Relaxed structures: GaAl3As4

In GaAl3As4, every Ga atom was replaced by B or In. Each began in the structure of GaAl3As4, and the atoms and the lattice relaxed within its symmetry.

BAl3As4 (Pm), relaxed in PBE (GPAW):
{"group": "Pm", "cell": {"a": 6.417, "b": 3.863, "c": 6.784, "beta": 90.03}, "sites": [["Al", "1a", 0.0007, 0, 0.3198], ["Al", "1a", 0.4967, 0, 0.6694], ["Al", "1b", 0.998, 0.5, 0.844], ["As", "1a", 0.1135, 0, 0.6608], ["As", "1a", 0.6088, 0, 0.3063], ["As", "1b", 0.1667, 0.5, 0.1661], ["As", "1b", 0.6135, 0.5, 0.8699], ["B", "1b", 0.498, 0.5, 0.1637]]}

InAl3As4 (Pm), relaxed in PBE (GPAW):
{"group": "Pm", "cell": {"a": 6.772, "b": 4.12, "c": 7.136, "beta": 90.04}, "sites": [["Al", "1a", 0.0002, 0, 0.3378], ["Al", "1a", 0.4993, 0, 0.6675], ["Al", "1b", 0.9998, 0.5, 0.8292], ["As", "1a", 0.1291, 0, 0.6683], ["As", "1a", 0.6348, 0, 0.3493], ["As", "1b", 0.1049, 0.5, 0.1656], ["As", "1b", 0.6307, 0.5, 0.8173], ["In", "1b", 0.4972, 0.5, 0.1649]]}

InAl3As4 (Pm), held on the lattice of GaAl3As4, relaxed in PBE (GPAW):
{"group": "Pm", "cell": {"a": 6.661, "b": 4.055, "c": 7.014, "beta": 90.03}, "sites": [["Al", "1a", 0.001, 0, 0.3382], ["Al", "1a", 0.4988, 0, 0.6679], ["Al", "1b", 0.9999, 0.5, 0.8291], ["As", "1a", 0.1292, 0, 0.6689], ["As", "1a", 0.6353, 0, 0.3494], ["As", "1b", 0.1042, 0.5, 0.1657], ["As", "1b", 0.6311, 0.5, 0.8165], ["In", "1b", 0.4966, 0.5, 0.1643]]}
